Relaxed structures: GaAs

In GaAs, a fraction x of the Ga atoms was replaced by Al. Every composition used one cell of 12 atoms with 6 of these sites, and the atoms and the lattice relaxed.

AlGa5As6 (P31m), relaxed in PBE:
{"group": "P31m", "cell": {"a": 7.011, "c": 6.668}, "sites": [["Al", "1a", 0, 0, 0.0005], ["As", "1a", 0, 0, 0.6272], ["As", "2b", "1/3", "2/3", 0.6258], ["As", "3c", 0, 0.6674, 0.1256], ["Ga", "2b", "1/3", "2/3", 0.0003], ["Ga", "3c", 0, 0.6668, 0.4998]]}
